Relaxed structures: TaTiCN

One point defect at a time was put into TaTiCN: C-on-N antisite; Ti vacancy; Ta vacancy. The perfect cell has 32 atoms. Its lattice was held, and the atoms relaxed.

A neutral C-on-N antisite in TaTiCN (P4/mmm), 32-atom cell, relaxed in r2SCAN (VASP):
{"group": "I4/mmm", "cell": {"a": 8.716, "c": 8.753}, "sites": [["C", "2a", 0, 0, 0], ["C", "16n", 0, 0.2512, 0.2506], ["N", "2b", 0, 0, 0.5], ["N", "4c", 0, 0.5, 0], ["N", "8h", 0.2499, 0.2499, 0], ["Ta", "8i", 0, 0.2439, 0], ["Ta", "8j", 0, 0.2467, 0.5], ["Ti", "4d", 0, 0.5, 0.25], ["Ti", "4e", 0, 0, 0.2485], ["Ti", "8f", 0.25, 0.25, 0.25]]}

A neutral C-on-N antisite in TaTiCN (P4/mmm), 32-atom cell, relaxed in PBE (Quantum ESPRESSO):
{"group": "I4/mmm", "cell": {"a": 8.728, "c": 8.771}, "sites": [["C", "2a", 0, 0, 0], ["C", "16n", 0, 0.2508, 0.2505], ["N", "2b", 0, 0, 0.5], ["N", "4c", 0, 0.5, 0], ["N", "8h", 0.25, 0.25, 0], ["Ta", "8i", 0, 0.2457, 0], ["Ta", "8j", 0, 0.2486, 0.5], ["Ti", "4d", 0, 0.5, 0.25], ["Ti", "4e", 0, 0, 0.2484], ["Ti", "8f", 0.25, 0.25, 0.25]]}

A neutral Ti vacancy in TaTiCN (P4/mmm), 32-atom cell, relaxed in r2SCAN (VASP):
{"group": "I4/mmm", "cell": {"a": 8.716, "c": 8.753}, "sites": [["C", "8i", 0, 0.2565, 0], ["C", "8j", 0, 0.2492, 0.5], ["N", "4d", 0, 0.5, 0.25], ["N", "4e", 0, 0, 0.2523], ["N", "8f", 0.25, 0.25, 0.25], ["Ta", "16n", 0, 0.2424, 0.2446], ["Ti", "2b", 0, 0, 0.5], ["Ti", "4c", 0, 0.5, 0], ["Ti", "8h", 0.2468, 0.2468, 0]]}

A neutral Ti vacancy in TaTiCN (P4/mmm), 32-atom cell, relaxed in PBE (Quantum ESPRESSO):
{"group": "I4/mmm", "cell": {"a": 8.728, "c": 8.771}, "sites": [["C", "8i", 0, 0.2557, 0], ["C", "8j", 0, 0.2491, 0.5], ["N", "4d", 0, 0.5, 0.25], ["N", "4e", 0, 0, 0.2519], ["N", "8f", 0.25, 0.25, 0.25], ["Ta", "16n", 0, 0.2439, 0.2453], ["Ti", "2b", 0, 0, 0.5], ["Ti", "4c", 0, 0.5, 0], ["Ti", "8h", 0.2473, 0.2473, 0]]}

A neutral Ta vacancy in TaTiCN (P4/mmm), 32-atom cell, relaxed in r2SCAN (VASP):
{"group": "I4/mmm", "cell": {"a": 8.716, "c": 8.753}, "sites": [["C", "4d", 0, 0.5, 0.25], ["C", "4e", 0, 0, 0.2572], ["C", "8f", 0.25, 0.25, 0.25], ["N", "8i", 0, 0.2497, 0], ["N", "8j", 0, 0.2499, 0.5], ["Ta", "2b", 0, 0, 0.5], ["Ta", "4c", 0, 0.5, 0], ["Ta", "8h", 0.2395, 0.2395, 0], ["Ti", "16n", 0, 0.2469, 0.2497]]}

A neutral Ta vacancy in TaTiCN (P4/mmm), 32-atom cell, relaxed in PBE (Quantum ESPRESSO):
{"group": "I4/mmm", "cell": {"a": 8.728, "c": 8.771}, "sites": [["C", "4d", 0, 0.5, 0.25], ["C", "4e", 0, 0, 0.2562], ["C", "8f", 0.25, 0.25, 0.25], ["N", "8i", 0, 0.249, 0], ["N", "8j", 0, 0.25, 0.5], ["Ta", "2b", 0, 0, 0.5], ["Ta", "4c", 0, 0.5, 0], ["Ta", "8h", 0.2401, 0.2401, 0], ["Ti", "16n", 0, 0.2471, 0.2498]]}
